Relaxed structures: In3Ga3As2Sb4

One point defect at a time was put into In3Ga3As2Sb4: As vacancy (next to 3 Ga and 1 In); In-on-Sb antisite (next to 4 In). The perfect cell has 36 atoms. Its lattice was held, and the atoms relaxed.

A neutral As vacancy (next to 3 Ga and 1 In) in In3Ga3As2Sb4 (Cm), 36-atom cell, relaxed in r2SCAN:
35
Lattice="7.2255 -6.5649 -0.0007 -7.2255 -6.5649 0.0007 5.2559 0 -11.2706" pbc="T T T"
In 5.429 -8.742 -11.218
In 5.429 -4.388 -11.218
Sb 4.669 -10.948 -9.656
Sb 4.614 -6.565 -9.663
Sb 4.669 -2.182 -9.656
In 1.877 -10.92 -9.128
In 1.877 -2.21 -9.128
In 1.868 -6.565 -9.038
As 8.449 -6.565 -7.727
As 1.296 -8.749 -7.609
As 1.296 -4.38 -7.609
Ga -1.162 -8.736 -7.396
Ga 5.978 -6.565 -7.395
Ga -1.162 -4.394 -7.396
Sb 5.24 -8.794 -6.104
Sb -2.047 -6.565 -6.102
Sb 5.24 -4.335 -6.104
Ga 9.717 -6.565 -5.586
Ga 2.579 -8.862 -5.401
Ga 2.579 -4.268 -5.401
As 1.969 -11.03 -4.304
As 1.969 -2.099 -4.304
Ga -0.486 -11.012 -3.916
Ga -0.486 -2.118 -3.916
In 2.868 -6.565 -3.843
Ga -1.02 -6.565 -3.7
Sb 5.721 -6.565 -2.66
Sb -1.139 -8.847 -2.457
Sb -1.139 -4.283 -2.457
In 3.263 -10.851 -1.96
In 3.263 -2.279 -1.96
Sb 2.871 -8.364 -0.559
Sb 2.871 -4.766 -0.559
Sb -4.618 -6.565 -0.373
In 7.012 -6.565 -0.113

A neutral As vacancy (next to 3 Ga and 1 In) in In3Ga3As2Sb4 (Cm), 36-atom cell, relaxed in PBEsol:
35
Lattice="7.1959 -6.5412 0.0012 -7.1959 -6.5412 -0.0012 5.2314 0 -11.2118" pbc="T T T"
In 5.45 -8.707 -11.182
In 5.45 -4.375 -11.182
Sb 4.656 -10.892 -9.618
Sb 4.604 -6.541 -9.633
Sb 4.656 -2.19 -9.618
In 1.867 -10.888 -9.109
In 1.867 -2.194 -9.109
In 1.86 -6.541 -8.986
As 8.415 -6.541 -7.699
As 1.287 -8.729 -7.576
As 1.287 -4.354 -7.576
Ga -1.17 -8.712 -7.352
Ga 5.942 -6.541 -7.359
Ga -1.17 -4.37 -7.352
Sb 5.193 -8.749 -6.057
Sb -2.029 -6.541 -6.065
Sb 5.193 -4.334 -6.057
Ga 9.691 -6.541 -5.556
Ga 2.541 -8.81 -5.355
Ga 2.541 -4.273 -5.355
As 1.95 -10.995 -4.276
As 1.95 -2.088 -4.276
Ga 6.695 -8.633 -3.876
Ga 6.695 -4.45 -3.876
Ga -0.912 -6.541 -3.694
In 2.735 -6.541 -3.672
Sb 5.641 -6.541 -2.608
Sb -1.127 -8.817 -2.443
Sb -1.127 -4.265 -2.443
In 3.253 -10.825 -1.952
In 3.253 -2.258 -1.952
Sb 2.907 -8.284 -0.632
Sb 2.907 -4.798 -0.632
Sb -4.603 -6.541 -0.361
In 6.976 -6.541 -0.106

A neutral In-on-Sb antisite (next to 4 In) in In3Ga3As2Sb4 (Cm), 36-atom cell, relaxed in r2SCAN:
36
Lattice="7.2255 -6.5649 -0.0007 -7.2255 -6.5649 0.0007 5.2559 0 -11.2706" pbc="T T T"
In 5.227 -8.753 -11.269
In 5.227 -4.376 -11.269
In -1.972 -6.565 -11.218
Sb 4.578 -6.565 -9.662
Sb 4.598 -10.932 -9.644
Sb 4.598 -2.198 -9.644
In 1.846 -10.904 -9.123
In 1.79 -6.565 -9.126
In 1.846 -2.225 -9.123
As 8.409 -6.565 -7.8
As 1.183 -8.739 -7.715
As 1.183 -4.391 -7.715
Ga -1.268 -8.752 -7.376
Ga 5.965 -6.565 -7.407
Ga -1.268 -4.378 -7.376
Sb 5.199 -8.741 -6.078
Sb -2.021 -6.565 -6.066
Sb 5.199 -4.389 -6.078
Ga 9.744 -6.565 -5.694
Ga 2.524 -8.738 -5.629
Ga 2.524 -4.392 -5.629
As 1.938 -10.952 -4.492
As 1.938 -2.178 -4.492
As 1.95 -6.565 -4.409
Ga -0.469 -10.963 -3.91
Ga -0.473 -6.565 -3.888
Ga -0.469 -2.167 -3.91
Sb -1.149 -8.769 -2.576
Sb -1.149 -4.36 -2.576
Sb 6.075 -6.565 -2.54
In 3.292 -11.073 -2.214
In 3.292 -2.057 -2.214
In 3.288 -6.565 -2.083
Sb 2.722 -8.846 -0.485
Sb 2.722 -4.284 -0.485
In -4.518 -6.565 -0.412

A neutral In-on-Sb antisite (next to 4 In) in In3Ga3As2Sb4 (Cm), 36-atom cell, relaxed in PBEsol:
36
Lattice="7.1959 -6.5412 0.0012 -7.1959 -6.5412 -0.0012 5.2314 0 -11.2118" pbc="T T T"
In 5.204 -8.721 -11.208
In -1.948 -6.541 -11.188
In 5.204 -4.361 -11.208
Sb 4.579 -10.901 -9.604
Sb 4.56 -6.541 -9.605
Sb 4.579 -2.181 -9.604
In 1.834 -10.866 -9.081
In 1.793 -6.541 -9.06
In 1.834 -2.216 -9.081
As 8.381 -6.541 -7.762
As 1.182 -8.711 -7.674
As 1.182 -4.372 -7.674
Ga 5.949 -6.541 -7.361
Ga -1.263 -8.716 -7.346
Ga -1.263 -4.367 -7.346
Sb 5.172 -8.713 -6.052
Sb 5.172 -4.369 -6.052
Sb -2.019 -6.541 -6.035
Ga 9.702 -6.541 -5.654
Ga 2.514 -8.703 -5.585
Ga 2.514 -4.379 -5.585
As 1.927 -10.915 -4.468
As 1.927 -2.168 -4.468
As 1.937 -6.541 -4.382
Ga -0.474 -10.922 -3.894
Ga -0.48 -6.541 -3.866
Ga -0.474 -2.161 -3.894
Sb -1.154 -8.737 -2.558
Sb -1.154 -4.345 -2.558
Sb 6.034 -6.541 -2.534
In 3.268 -11.028 -2.198
In 3.268 -2.055 -2.198
In 3.263 -6.541 -2.07
Sb 2.712 -8.815 -0.485
Sb 2.712 -4.267 -0.485
In -4.473 -6.541 -0.398
